Trigonal CoNiAl2 from first principles

CoNiAl2 was built from CoCuAl2 (P3m1; itself made from Cu by substitution) by replacing Cu by Ni.

We optimised the atoms and lattice with plane-wave PBEsol in VASP, keeping the symmetry. For comparison we relaxed it with the machine-learned potential MACE-MPA-0.

Computing times, on virtual CPUs of a shared server
Method | k-points | One run
PBEsol (VASP) | 12×12×1 | 3.4 min on 6 CPUs
MACE-MPA-0 | n/a | under 1 s on 1 CPU
One run is the wall time to compute the 12-atom cell from scratch, at fixed geometry with those k-points, plus any analysis of its bands, orbitals and charges, which differs between methods.

The density of states is a broadened average over interpolated bands, and can be 20% or more from the value at the Fermi level itself. The spins were started parallel, and another order may lie lower.

Property | Method and value
Formation energy (eV/atom) | PBEsol gives −0.117, MACE-MPA-0 gives −0.141
Spin moment per atom (μB) | PBEsol gives 0.31
Volume per atom (Å³) | PBEsol gives 12.57, MACE-MPA-0 gives 12.95
Bulk modulus (GPa) | MACE-MPA-0 gives 144
Density of states within 0.4 eV of E_F (states/eV per atom) | PBEsol gives 0.75

It has no band gap in PBEsol, and the states at the Fermi level are mainly Co d and Ni d. The force field EAM disagrees on the bulk modulus, giving 78 GPa.

A sample of this composition has been made, with a cell that fits Pm-3m (Muralikrishna et al., 2020).

At 0 K, MACE-MPA-0 finds no imaginary vibration at the zone centre.

The crystal is trigonal (P3m1). Its primitive cell in extended XYZ format, in Å:
12
Lattice="2.6968 0 0 -1.3484 2.3355 0 0 0 23.9401" pbc="T T T"
Al 0 0 23.707
Al 0 1.557 2.133
Al 1.348 0.778 5.82
Al 0 0 8.181
Al 1.348 0.778 13.799
Al 0 0 16.171
Co 0 0 3.976
Co 0 1.557 18.078
Co 0 0 19.911
Ni 0 1.557 10.023
Ni 0 0 11.967
Ni 1.348 0.778 21.844